Relaxed structures: SnSi5C6

One point defect at a time was put into SnSi5C6: Si vacancy (site 3 of 5); C interstitial; H interstitial. The perfect cell has 36 atoms. Its lattice was held, and the atoms relaxed.

A neutral Si vacancy (site 3 of 5) in SnSi5C6 (P3m1), 36-atom cell, spin-polarized, relaxed in PBE (GPAW):
{"group": "P31m", "cell": {"a": 5.512, "c": 15.686}, "sites": [["C", "1a", 0, 0, 0.2174], ["C", "1a", 0, 0, 0.5271], ["C", "2b", "1/3", "2/3", 0.2172], ["C", "2b", "1/3", "2/3", 0.5376], ["C", "3c", 0, 0.3344, 0.06], ["C", "3c", 0, 0.3834, 0.7035], ["C", "3c", 0, 0.6656, 0.3769], ["C", "3c", 0, 0.6688, 0.8594], ["Si", "1a", 0, 0, 0.3392], ["Si", "2b", "1/3", "2/3", 0.3386], ["Si", "2b", "1/3", "2/3", 0.6577], ["Si", "3c", 0, 0.3333, 0.1785], ["Si", "3c", 0, 0.3335, 0.8201], ["Si", "3c", 0, 0.666, 0.4998], ["Sn", "3c", 0, 0.6678, 0.9993]]}

A neutral H interstitial in SnSi5C6 (P3m1), 36-atom cell, relaxed in PBE (GPAW):
37
Lattice="-4.7732 2.7558 0 -4.7732 -2.7558 0 0 0 15.6859" pbc="T T T"
C -1.605 -0.914 0.898
C -3.254 1.842 0.898
C -4.816 -0.82 1.008
H -4.816 0.26 1.224
Si -6.41 1.794 2.782
Si -3.222 1.794 2.782
Si -4.816 -0.996 2.89
C -7.987 0.863 3.402
C -4.816 0.872 3.402
C -1.645 0.863 3.402
Si -7.993 0.883 5.308
Si -4.816 0.892 5.305
Si -1.64 0.883 5.308
C -6.405 -0.031 5.905
C -3.227 -0.031 5.905
C -4.816 2.729 5.905
Si -6.407 -0.015 7.81
Si -3.226 -0.015 7.81
Si -0.043 -0.014 7.81
C -3.224 -1.848 8.418
C -4.816 0.907 8.418
C -1.635 0.908 8.418
Si -3.225 -1.835 10.309
Si -4.816 0.919 10.309
Si -1.634 0.921 10.309
C -4.816 -0.916 10.915
C -1.631 -0.913 10.914
C -3.228 1.843 10.914
Si -4.816 -0.901 12.794
Si -1.63 -0.898 12.793
Si -3.229 1.858 12.793
C -4.816 -2.729 13.41
C -6.407 0.021 13.378
C -3.225 0.021 13.378
Sn -6.475 0.006 15.549
Sn -3.157 0.006 15.549
Sn -4.816 -2.696 15.608
